Relaxed structures: SrSi2

The amount of Ba in SrSi2 was varied, by putting it in place of one Sr atom in cells of 48, 24 and 12 atoms. In each cell the atoms and the lattice relaxed.

SrSi2 (P4132), relaxed in rVV10 (Quantum ESPRESSO):
{"group": "P4_132", "cell": {"a": 6.582}, "sites": [["Si", "8c", 0.077, 0.077, 0.077], ["Sr", "4a", 0.125, 0.625, 0.875]]}

Ba substituting for Sr in SrSi2 (P4132), 6.25% Ba, relaxed in r2SCAN (VASP):
{"group": "R32", "cell": {"a": 18.556, "c": 11.34}, "sites": [["Ba", "3b", 0, 0, 0.5], ["Si", "6c", 0, 0, 0.2004], ["Si", "18f", 0.0012, 0.5006, 0.797], ["Si", "18f", 0.0259, 0.2232, 0.099], ["Si", "18f", 0.0261, 0.7238, 0.0989], ["Si", "18f", 0.0313, 0.1405, 0.7651], ["Si", "18f", 0.0577, 0.1952, 0.5678], ["Sr", "9d", 0, 0.3747, 0], ["Sr", "9d", 0, 0.8748, 0], ["Sr", "9e", 0, 0.4999, 0.5], ["Sr", "18f", 0.0417, 0.8328, 0.3334]]}

Ba substituting for Sr in SrSi2 (P4132), 6.25% Ba, relaxed in PBEsol (VASP):
{"group": "R32", "cell": {"a": 18.419, "c": 11.255}, "sites": [["Ba", "3b", 0, 0, 0.5], ["Si", "6c", 0, 0, 0.199], ["Si", "18f", 0.0012, 0.5006, 0.7985], ["Si", "18f", 0.0253, 0.2236, 0.0996], ["Si", "18f", 0.0257, 0.7243, 0.0994], ["Si", "18f", 0.0323, 0.1409, 0.7654], ["Si", "18f", 0.0581, 0.1947, 0.5672], ["Sr", "9d", 0, 0.3746, 0], ["Sr", "9d", 0, 0.8748, 0], ["Sr", "9e", 0, 0.4999, 0.5], ["Sr", "18f", 0.0416, 0.8328, 0.3335]]}

Ba substituting for Sr in SrSi2 (P4132), 12.5% Ba, relaxed in r2SCAN (VASP):
{"group": "R32", "cell": {"a": 9.304, "c": 22.69}, "sites": [["Ba", "3a", 0, 0, 0], ["Si", "6c", 0, 0, 0.1501], ["Si", "6c", 0, 0, 0.3516], ["Si", "18f", 0.0528, 0.4478, 0.7995], ["Si", "18f", 0.056, 0.4477, 0.2992], ["Sr", "3b", 0, 0, 0.5], ["Sr", "18f", 0.0002, 0.7502, 0.75]]}

Ba substituting for Sr in SrSi2 (P4132), 12.5% Ba, relaxed in PBEsol (VASP):
{"group": "R32", "cell": {"a": 9.232, "c": 22.517}, "sites": [["Ba", "3b", 0, 0, 0.5], ["Si", "6c", 0, 0, 0.1491], ["Si", "6c", 0, 0, 0.3491], ["Si", "18f", 0.0523, 0.4489, 0.2998], ["Si", "18f", 0.055, 0.4482, 0.7993], ["Sr", "3a", 0, 0, 0], ["Sr", "18f", 0.0006, 0.7501, 0.2499]]}

Ba substituting for Sr in SrSi2 (P4132), 25% Ba, relaxed in r2SCAN (VASP):
{"group": "R32", "cell": {"a": 9.343, "c": 11.365}, "sites": [["Ba", "3b", 0, 0, 0.5], ["Si", "6c", 0, 0, 0.2004], ["Si", "18f", 0.0564, 0.6088, 0.9016], ["Sr", "9d", 0, 0.2499, 0]]}

Ba substituting for Sr in SrSi2 (P4132), 25% Ba, relaxed in PBEsol (VASP):
{"group": "R32", "cell": {"a": 9.268, "c": 11.263}, "sites": [["Ba", "3b", 0, 0, 0.5], ["Si", "6c", 0, 0, 0.1994], ["Si", "18f", 0.0553, 0.6069, 0.9011], ["Sr", "9d", 0, 0.2502, 0]]}

Ba substituting for Sr in SrSi2 (P4132), 25% Ba, relaxed in rVV10 (Quantum ESPRESSO):
{"group": "R32", "cell": {"a": 9.412, "c": 11.431}, "sites": [["Ba", "3b", 0, 0, 0.5], ["Si", "6c", 0, 0, 0.1985], ["Si", "18f", 0.0557, 0.6071, 0.901], ["Sr", "9d", 0, 0.2502, 0]]}

Ba substituting for Sr in SrSi2 (P4132), 25% Ba, relaxed in revTPSS (VASP):
{"group": "R32", "cell": {"a": 9.309, "c": 11.314}, "sites": [["Ba", "3b", 0, 0, 0.5], ["Si", "6c", 0, 0, 0.2], ["Si", "18f", 0.0561, 0.6083, 0.9015], ["Sr", "9d", 0, 0.2503, 0]]}
